Relaxed structures: Cd2P3Cl

In Cd2P3Cl, a fraction x of the Cl atoms was replaced by I. Every composition used one cell of 12 atoms with 2 of these sites, and the atoms and the lattice relaxed.

Cd4P6ICl (C2), relaxed in PBE (VASP):
{"group": "C2", "cell": {"a": 8.256, "b": 9.303, "c": 7.632, "beta": 99.94}, "sites": [["Cd", "4c", 0.2389, 0.3449, 0.5301], ["Cd", "4c", 0.2479, 0.143, 0.9666], ["Cl", "2b", 0, 0.1404, 0.5], ["I", "2a", 0, 0.8816, 0], ["P", "2a", 0, 0.3066, 0], ["P", "2b", 0, 0.6956, 0.5], ["P", "4c", 0.1119, 0.4548, 0.2143], ["P", "4c", 0.1133, 0.5452, 0.7115]]}

Cd2P3I (C2/c), relaxed in PBE (VASP):
{"group": "C2/c", "cell": {"a": 8.379, "b": 9.415, "c": 7.63, "beta": 99.52}, "sites": [["Cd", "8f", 0.2497, 0.1439, 0.221], ["I", "4e", 0, 0.1194, 0.75], ["P", "4e", 0, 0.3058, 0.25], ["P", "8f", 0.1104, 0.4549, 0.4612]]}
